Tetragonal ZrRu2Ge2 from first principles

This crystal was built from ZrRu2Si2 (I4/mmm) by replacing Si by Ge.

How was it computed?
We optimised the atoms and lattice with plane-wave r2SCAN in our DFT code, keeping the symmetry. For comparison we relaxed it with the hybrid HSE06 (our DFT code) and PBEsol (our DFT code).

Computing times, on virtual CPUs of a shared Intel Xeon server
Method | k-points | One run
r2SCAN (our DFT code) | 10×10×10 | 71 s on 1 CPU
r2SCAN (GPAW) | 10×10×10 | not given
PBEsol (our DFT code) | 10×10×10 | 50 s on 1 CPU
rMS-RPBEl (VASP) | 10×10×10 | not given
HSE06 (our DFT code) | 10×10×10 | 55 s on 8 CPUs
PBEsol+DMFT (w2dynamics) | 8×8×8 | not given
One run is the wall time to compute the 5-atom cell from scratch, at fixed geometry with those k-points, plus any analysis of its bands, orbitals and charges, which differs between methods. DMFT's k-points and times are for primitive cells, which can have fewer atoms, and one run covers its bands and all the iterations of its loop.

HSE06 tends to make a metal's bands too wide and its moments too large, so a GGA is often nearer to measurement. The density of states is a broadened average over interpolated bands, and can be 20% or more from the value at the Fermi level itself.

Where are the atoms?
The crystal is tetragonal (I4/mmm). Its primitive cell in JSON:
{"lattice_angstrom": [[-4.1608, 0.0, 0.0], [0.0, 4.1608, 0.0], [2.0804, -2.0804, -4.7946]], "species": ["Ge", "Ge", "Zr", "Ru", "Ru"], "fractional": [[0.6258, 0.6258, 0.2517], [0.3742, 0.3742, 0.7483], [0.0, 0.0, 0.0], [0.75, 0.25, 0.5], [0.25, 0.75, 0.5]]}

What does the calculation predict?
Property | r2SCAN | HSE06 | PBEsol
Formation energy (eV/atom) | −0.494 | −0.617 | −0.466
Volume per atom (Å³) | 16.60 | 16.43 | 16.36
Bulk modulus (GPa) | n/a | n/a | 183
Density of states within 0.4 eV of E_F (states/eV per atom) | 0.42 | 0.28 | 0.51
Shear modulus (GPa) | n/a | n/a | 57
Debye temperature from elasticity (K) | n/a | n/a | 335

It has no band gap in r2SCAN, and the states at the Fermi level are mainly Ru d and Zr d. It has none in HSE06 either. Dynamical mean-field theory (PBEsol+DMFT in w2dynamics; U = 4.7 eV and J = 0.62 eV on Ru d) describes the paramagnet at 600 K. Such results depend on U and J. The paramagnet is a Fermi liquid. It has a mass enhancement of 1.1 and no large unscreened d moment.

What is known of its stability?
At 0 K, PBEsol finds no imaginary vibration at the zone centre, though the machine-learned potential PET-OMAD-S finds a vibration that is very soft or unstable.